Hexagonal Cd2SrBr6 from first principles

Cd2SrBr6 was modelled from Ba2SrBr6 (P-62m) by replacing Ba by Cd.

Method
r2SCAN: meta-GGA DFT (our DFT code), gave the structure
HSE06: hybrid DFT (our DFT code), at the r2SCAN geometry
PBEsol: plane-wave DFT (our DFT code), relaxed for itself
PET-MAD-S 1.6: machine-learned potential, relaxed for itself

Computing times, on virtual CPUs of a shared AMD EPYC server
Method | k-points | One run
r2SCAN (our DFT code) | 4×4×6 | 56 s on 1 CPU
PBEsol (our DFT code) | 4×4×6 | 35 s on 1 CPU
LAK (VASP) | 4×4×6 | not given
PBE0 (VASP) | 2×2×3 | not given
HSE06 (our DFT code) | 2×2×3 | 55 s on 1 CPU
PET-MAD-S 1.6 | n/a | under 1 s on 1 CPU
One run is the wall time to compute the 9-atom cell from scratch, at fixed geometry with those k-points, plus any analysis of its bands, orbitals and charges, which differs between methods.

The cell's proportions changed by 25% as it relaxed. The formation energy's elemental references include the Br2 molecule.

Properties
Property | r2SCAN | HSE06 | PBEsol | PET-MAD-S 1.6
Band gap (eV) | 1.55 | 2.12 | 0.99 | n/a
Formation energy (eV/atom) | −1.431 | n/a | −1.240 | −1.438
Volume per atom (Å³) | 27.99 | n/a | 26.60 | 28.02
Harmonic-mean electron mass (m_e) | 0.223 | n/a | 0.164 | n/a
Long-wavelength refractive index | 2.14 | n/a | n/a | n/a
Highest TO phonon at Γ (cm⁻¹) | 160 | n/a | 162 | 163

In r2SCAN the gap is nearly direct; the valence edge is mainly Br p; the conduction edge is mainly Cd s. PBE0 typically makes a semiconductor's gap 0.5 eV too wide. The hybrid PBE0 in the program VASP disagrees on the band gap, giving 2.81 eV.

Stability
At 0 K, r2SCAN finds it unstable, with imaginary vibration at the zone centre (down to 88i cm⁻¹).

Structure
data_Cd2SrBr6
_symmetry_space_group_name_H-M 'P-62m'
_symmetry_Int_Tables_number 189
_cell_length_a 7.465
_cell_length_b 7.465
_cell_length_c 5.221
_cell_angle_alpha 90
_cell_angle_beta 90
_cell_angle_gamma 120
loop_
_atom_site_label
_atom_site_fract_x
_atom_site_fract_y
_atom_site_fract_z
Br1 0 0.2821 0
Br2 0 0.5987 0.5
Sr1 0 0 0.5
Cd1 0.3333 0.6667 0

Cd has 3 Br at 2.70 Å.